Relaxed structures: CdGeI6

Sheets with different numbers of (0001) layers were taken from layered CdGeI6, stacked as in the bulk. Indices refer to the conventional cell of the ordered crystal (P312). Each sheet stands free in vacuum, and its atoms and in-plane lattice relaxed.

A sheet of CdGeI6 (P312), 1 layer, relaxed in PBE+D3(BJ) (GPAW):
8
Lattice="7.132 0 0 -3.566 6.1765 0 0 0 16.3296" pbc="T T F"
I 4.896 0.016 6.508
I 1.132 1.929 6.508
I 4.67 4.232 6.508
Ge 0 0 8.165
Cd 0 4.118 8.165
I 2.236 0.016 9.821
I 6 1.929 9.821
I 2.462 4.232 9.821

A sheet of CdGeI6 (P312), 2 layers, relaxed in PBE+D3(BJ) (GPAW):
16
Lattice="7.1016 0 0 -3.5508 6.1501 0 0 0 23.1491" pbc="T T F"
I 4.863 0.007 6.485
I 1.125 1.935 6.485
I 4.664 4.208 6.485
Ge 0 0 8.13
Cd 0 4.1 8.186
I 2.238 0.047 9.804
I 5.942 1.915 9.804
I 2.472 4.189 9.804
I 4.864 0.047 13.345
I 1.16 1.915 13.345
I 4.629 4.189 13.345
Ge 0 0 15.019
Cd 0 4.1 14.963
I 2.238 0.007 16.665
I 5.976 1.935 16.665
I 2.438 4.208 16.665

A sheet of CdGeI6 (P312), 3 layers, relaxed in PBE+D3(BJ) (GPAW):
24
Lattice="7.0868 0 0 -3.5434 6.1374 0 0 0 29.9687" pbc="T T F"
I 4.849 0.009 6.479
I 1.127 1.934 6.479
I 4.655 4.194 6.479
Ge 0 0 8.125
Cd 0 4.092 8.186
I 2.236 0.051 9.805
I 5.924 1.911 9.805
I 2.47 4.175 9.805
I 4.842 0.036 13.323
I 1.154 1.926 13.323
I 4.635 4.175 13.323
Ge 0 0 14.984
Cd 0 4.092 14.984
I 2.245 0.036 16.646
I 5.933 1.926 16.646
I 2.452 4.175 16.646
I 4.851 0.051 20.164
I 1.163 1.911 20.164
I 4.617 4.175 20.164
Ge 0 0 21.844
Cd 0 4.092 21.782
I 2.238 0.009 23.49
I 5.96 1.934 23.49
I 2.432 4.194 23.49

A sheet of CdGeI6 (P312), 4 layers, relaxed in PBE+D3(BJ) (GPAW):
32
Lattice="7.0798 0 0 -3.5399 6.1313 0 0 0 36.7882" pbc="T T F"
I 4.842 0.011 6.478
I 1.128 1.932 6.478
I 4.649 4.188 6.478
Ge 0 0 8.125
Cd 0 4.088 8.187
I 2.235 0.053 9.806
I 5.917 1.909 9.806
I 2.468 4.17 9.806
I 4.833 0.036 13.32
I 1.155 1.928 13.32
I 4.632 4.167 13.32
Ge 0 0 14.981
Cd 0 4.088 14.988
I 2.245 0.041 16.647
I 5.922 1.924 16.647
I 2.453 4.167 16.647
I 4.835 0.041 20.142
I 1.158 1.924 20.142
I 4.627 4.167 20.142
Ge 0 0 21.807
Cd 0 4.088 21.8
I 2.247 0.036 23.468
I 5.925 1.928 23.468
I 2.448 4.167 23.468
I 4.845 0.053 26.982
I 1.163 1.909 26.982
I 4.612 4.17 26.982
Cd 0 4.088 28.601
Ge 0 0 28.663
I 2.238 0.011 30.31
I 5.951 1.932 30.31
I 2.431 4.188 30.31
